Ga5AlP2As4 (R3)

The starting structure is that of GaAs (P6_3mc), with 1/3 of the As replaced by P and 1/6 of the Ga replaced by Al in one ordered arrangement.

The geometry is from PBEsol (VASP, 450 eV cutoff) under symmetry constraints. Single-point runs followed with the hybrid HSE06@PBE (GPAW) and r2SCAN (GPAW). Values from the machine-learned potential PET-OMAD-S+D3(BJ) follow a separate relaxation.

Computing times, on virtual CPUs of a shared server
Method | k-points | One run
PBEsol (VASP) | 5×5×5 | not given
r2SCAN (GPAW) | 5×5×5 | 3.4 min on 2 CPUs
HSE06@PBE (GPAW) | 3×3×3 | 92 s on 2 CPUs
PET-OMAD-S+D3(BJ) | n/a | under 1 s on 1 CPU
One run is the wall time to compute the 12-atom cell from scratch, at fixed geometry with those k-points, plus any analysis of its bands, orbitals and charges, which differs between methods.

The formation energy's elemental references include orthorhombic P.

Trigonal, R3 (No. 146, hexagonal axes), with a = 6.822 Å, c = 19.483 Å
Al 3a (0, 0, 0.1680)
P 3a (0, 0, 0.6256), 3a (0, 0, 0.2905)
Ga 9b (0.3235, 0.3319, 0.3317), 3a (0, 0, 0.5038), 3a (0, 0, 0.8333)
As 9b (0.0021, 0.6660, 0.1244), 3a (0, 0, 0.9585)

Al has 3 As at 2.44 and 1 P at 2.39 Å.

Property | Method and value
Band gap (eV) | PBEsol gives 0.82, HSE06@PBE gives 1.61, r2SCAN gives 1.34
Formation energy (eV/atom) | PBEsol gives −0.350, PET-OMAD-S+D3(BJ) gives −0.309
Volume per atom (Å³) | PBEsol gives 21.81, PET-OMAD-S+D3(BJ) gives 21.18
Bulk modulus (GPa) | PET-OMAD-S+D3(BJ) gives 75
Harmonic-mean electron mass (m_e) | PBEsol gives 0.105
Harmonic-mean hole mass (m_e) | PBEsol gives 0.18

In PBEsol the gap is direct; the valence edge is mainly As p; the conduction edge is mainly Ga s and P s.

At 0 K, PET-OMAD-S+D3(BJ) finds no imaginary vibration at the zone centre.